Relaxed structures: TaSbO5

In TaSbO5, every O atom was replaced by S or Se. Each began in the structure of TaSbO5, and the atoms and the lattice relaxed within its symmetry.

TaSbO5 (Cmcm), unstable to distortion according to a learned potential, relaxed in PBEsol (VASP):
{"group": "Cmcm", "cell": {"a": 7.475, "b": 9.257, "c": 7.466}, "sites": [["O", "4a", 0, 0, 0], ["O", "4b", 0, 0.5, 0], ["O", "4c", 0, 0.2376, 0.75], ["O", "8g", 0.2457, 0.0297, 0.25], ["Sb", "4c", 0, 0.0298, 0.75], ["Ta", "4c", 0, 0.4382, 0.75]]}

TaSbS5 (Cmcm), unstable to distortion according to a learned potential, relaxed in PBEsol (VASP):
{"group": "Cmcm", "cell": {"a": 8.88, "b": 11.405, "c": 9.463}, "sites": [["S", "4a", 0, 0, 0], ["S", "4b", 0, 0.5, 0], ["S", "4c", 0, 0.2848, 0.75], ["S", "8g", 0.2091, 0.3967, 0.25], ["Sb", "4c", 0, 0.0646, 0.75], ["Ta", "4c", 0, 0.4842, 0.75]]}

TaSbSe5 (Cmcm), unstable to distortion according to a learned potential, relaxed in PBEsol (VASP):
{"group": "Cmcm", "cell": {"a": 8.351, "b": 15.877, "c": 9.492}, "sites": [["Sb", "4c", 0, 0.0967, 0.25], ["Se", "4a", 0, 0, 0], ["Se", "4b", 0, 0.5, 0], ["Se", "4c", 0, 0.3111, 0.25], ["Se", "8g", 0.1912, 0.0339, 0.75], ["Ta", "4c", 0, 0.4559, 0.25]]}
